Relaxed structures: Sr2Zn4Ga3Ge

One point defect at a time was put into Sr2Zn4Ga3Ge: Zn vacancy (site 2 of 3); Ga vacancy (4-fold site); Zn-on-Ga antisite (5-fold site). The perfect cell has 30 atoms. Its lattice was held, and the atoms relaxed.

A neutral Zn vacancy (site 2 of 3) in Sr2Zn4Ga3Ge (C222), 30-atom cell, relaxed in r2SCAN:
{"group": "C222", "cell": {"a": 6.141, "b": 18.417, "c": 10.748}, "sites": [["Ga", "2c", 0, 0.5, 0.5], ["Ga", "4h", 0, 0.1611, 0.5], ["Ga", "4k", 0.25, 0.25, 0.8613], ["Ga", "8l", 0.2495, 0.085, 0.1168], ["Ge", "2d", 0, 0, 0.5], ["Ge", "4h", 0, 0.3371, 0.5], ["Sr", "4k", 0.25, 0.25, 0.2548], ["Sr", "8l", 0.2499, 0.0833, 0.7582], ["Zn", "2a", 0, 0, 0], ["Zn", "4g", 0, 0.1755, 0], ["Zn", "4g", 0, 0.3279, 0], ["Zn", "4k", 0.25, 0.25, 0.6281], ["Zn", "8l", 0.2474, 0.4187, 0.3577]]}

A neutral Zn vacancy (site 2 of 3) in Sr2Zn4Ga3Ge (C222), 30-atom cell, relaxed in PBEsol:
{"group": "C222", "cell": {"a": 6.088, "b": 18.253, "c": 10.674}, "sites": [["Ga", "2c", 0, 0.5, 0.5], ["Ga", "4h", 0, 0.1612, 0.5], ["Ga", "4k", 0.25, 0.25, 0.8607], ["Ga", "8l", 0.2441, 0.4166, 0.1157], ["Ge", "2d", 0, 0, 0.5], ["Ge", "4h", 0, 0.3373, 0.5], ["Sr", "4k", 0.25, 0.25, 0.2543], ["Sr", "8l", 0.2475, 0.0836, 0.7577], ["Zn", "2a", 0, 0, 0], ["Zn", "4g", 0, 0.1742, 0], ["Zn", "4g", 0, 0.3272, 0], ["Zn", "4k", 0.25, 0.25, 0.6282], ["Zn", "8l", 0.2466, 0.4187, 0.356]]}

A neutral Ga vacancy (4-fold site) in Sr2Zn4Ga3Ge (C222), 30-atom cell, relaxed in r2SCAN:
{"group": "C222", "cell": {"a": 6.141, "b": 18.417, "c": 10.748}, "sites": [["Ga", "4h", 0, 0.1749, 0.5], ["Ga", "4k", 0.25, 0.25, 0.8759], ["Ga", "8l", 0.2484, 0.4182, 0.136], ["Ge", "2d", 0, 0, 0.5], ["Ge", "4h", 0, 0.3335, 0.5], ["Sr", "4k", 0.25, 0.25, 0.2431], ["Sr", "8l", 0.2497, 0.4168, 0.7446], ["Zn", "2a", 0, 0, 0], ["Zn", "2b", 0, 0.5, 0], ["Zn", "4g", 0, 0.1621, 0], ["Zn", "4g", 0, 0.3377, 0], ["Zn", "4k", 0.25, 0.25, 0.6405], ["Zn", "8l", 0.2393, 0.0862, 0.3736]]}

A neutral Ga vacancy (4-fold site) in Sr2Zn4Ga3Ge (C222), 30-atom cell, relaxed in PBEsol:
{"group": "C222", "cell": {"a": 6.088, "b": 18.253, "c": 10.674}, "sites": [["Ga", "4h", 0, 0.1735, 0.5], ["Ga", "4k", 0.25, 0.25, 0.8756], ["Ga", "8l", 0.2481, 0.4184, 0.1366], ["Ge", "2d", 0, 0, 0.5], ["Ge", "4h", 0, 0.3335, 0.5], ["Sr", "4k", 0.25, 0.25, 0.2434], ["Sr", "8l", 0.2494, 0.0834, 0.7454], ["Zn", "2a", 0, 0, 0], ["Zn", "2b", 0, 0.5, 0], ["Zn", "4g", 0, 0.162, 0], ["Zn", "4g", 0, 0.3377, 0], ["Zn", "4k", 0.25, 0.25, 0.6408], ["Zn", "8l", 0.2434, 0.085, 0.3733]]}

A neutral Zn-on-Ga antisite (5-fold site) in Sr2Zn4Ga3Ge (C222), 30-atom cell, relaxed in r2SCAN:
30
Lattice="-4.3424 4.3424 0 -8.6827 -4.3403 0 0 0 10.7483" pbc="T T T"
Zn -6.492 -2.155 0.004
Zn -8.669 0.026 0.002
Zn -4.342 0.001 0.002
Zn -6.513 2.172 0.004
Zn -2.192 2.157 0.004
Zn -4.357 4.317 0.002
Ga -10.854 0.002 1.371
Ga -6.516 0.001 1.399
Ga -2.168 0 1.399
Sr -8.683 -2.169 2.653
Sr -4.333 -2.155 2.688
Sr -4.35 2.156 2.688
Zn -10.854 0.002 3.901
Zn -6.528 -0.01 3.921
Zn -2.156 0.012 3.921
Ge -8.668 -4.333 5.375
Ga -10.838 -2.158 5.378
Ga -6.529 -2.181 5.378
Ge -8.698 -0.006 5.375
Ge -4.342 0.001 5.364
Ga -6.513 2.172 5.366
Zn -4.342 -2.168 6.819
Zn -4.341 2.17 6.819
Zn -8.683 -2.169 6.859
Sr -10.854 0.002 8.079
Sr -6.51 0.005 8.07
Sr -2.174 -0.004 8.07
Ga -4.342 -2.17 9.337
Ga -4.342 2.171 9.337
Zn -8.683 -2.169 9.397

A neutral Zn-on-Ga antisite (5-fold site) in Sr2Zn4Ga3Ge (C222), 30-atom cell, relaxed in PBEsol:
30
Lattice="-4.3047 4.3047 0 -8.6056 -4.3009 0 0 0 10.6736" pbc="T T T"
Zn -6.449 -2.136 0.001
Zn -8.593 0.011 -0.001
Zn -4.303 0.001 0.002
Zn -2.157 2.139 0.001
Zn -6.456 2.154 0.003
Zn -4.318 4.296 -0.001
Ga -10.759 0.003 1.367
Ga -6.457 0.003 1.393
Ga -2.15 0 1.393
Sr -8.606 -2.149 2.636
Sr -4.296 -2.137 2.664
Sr -4.311 2.14 2.664
Zn -10.759 0.003 3.867
Zn -6.467 -0.007 3.886
Zn -2.139 0.01 3.886
Ge -8.594 -4.294 5.338
Ga -6.469 -2.159 5.34
Ga -10.744 -2.139 5.34
Ge -8.619 -0.005 5.338
Ge -4.303 0.001 5.328
Ga -6.456 2.154 5.33
Zn -8.606 -2.149 6.821
Zn -4.304 -2.149 6.781
Zn -4.303 2.151 6.781
Sr -10.759 0.003 8.023
Sr -6.453 0.005 8.018
Sr -2.154 -0.002 8.018
Zn -8.606 -2.149 9.314
Ga -8.61 2.152 9.275
Ga -4.301 2.155 9.275
